Crystal record: Zr3VCN (Imm2)

Zr3VCN was modelled from Ti3VCN (Imm2; itself made from Ti2N by substitution) by replacing Ti by Zr.

The geometry is from r2SCAN (500 eV cutoff) under symmetry constraints. Values from the hybrid HSE06, PBEsol and the machine-learned potential MACE-MPA-0 follow a separate relaxation.

Computing times, on virtual CPUs of a shared AMD EPYC server
Method | k-points | One run
r2SCAN | 12×12×12 | 2.7 min on 1 CPU
PBEsol | 12×12×12 | 88 s on 1 CPU
r2SCAN (second run) | 12×12×12 | 1.7 min on 1 CPU
HSE06 | 10×10×10 | 91 s on 8 CPUs
MACE-MPA-0 | n/a | under 1 s on 1 CPU
PBEsol+DMFT (w2dynamics) | 8×8×8 | not given
One run is the wall time to compute the 6-atom cell from scratch, at fixed geometry with those k-points, plus any analysis of its bands, orbitals and charges, which differs between methods. DMFT's k-points and times are for primitive cells, which can have fewer atoms, and one run covers its bands and all the iterations of its loop.

The formation energy's elemental references include diamond-cubic C. HSE06 tends to make a metal's bands too wide and its moments too large, so a GGA is often nearer to measurement. The density of states is a broadened average over interpolated bands, and can be 20% or more from the value at the Fermi level itself.

The crystal is orthorhombic, Imm2 (No. 44), with a = 4.250 Å, b = 4.649 Å, c = 9.382 Å. Its sites are C 2b (0, 1/2, 0.249); N 2a (0, 0, 0.997); Zr 2b (0, 1/2, 0.483), 2a (0, 0, 0.235), 2b (0, 1/2, 0.011); V 2a (0, 0, 0.775).

Formation energy (eV/atom): r2SCAN gives −0.913, HSE06 gives −0.889, PBEsol gives −0.879, MACE-MPA-0 gives −0.783
Volume per atom (Å³): r2SCAN gives 15.45, HSE06 gives 15.23, PBEsol gives 15.04, MACE-MPA-0 gives 15.41
Bulk modulus (GPa): PBEsol gives 170, MACE-MPA-0 gives 149
Density of states at E_F (states/eV per atom): r2SCAN gives 0.51, HSE06 gives 0.34, PBEsol gives 0.54
Shear modulus (GPa): PBEsol gives 95, MACE-MPA-0 gives 65
Debye temperature from elasticity (K): PBEsol gives 515, MACE-MPA-0 gives 430
Highest phonon at Γ (cm⁻¹): r2SCAN gives 676, PBEsol gives 696, MACE-MPA-0 gives 560

It has no band gap in r2SCAN, and the states at the Fermi level are mainly Zr d and V d. It has none in HSE06 either. Dynamical mean-field theory (PBEsol+DMFT in w2dynamics; U = 5.8 eV and J = 0.64 eV on V d; a static U of 6 eV on N p) describes the paramagnet at 600 K. Such results depend on U and J, and some true Mott insulators stay metals. The paramagnet is a Fermi liquid. It has a mass enhancement of 1.2 and no large unscreened d moment.

At 0 K, r2SCAN finds no imaginary vibration at the zone centre.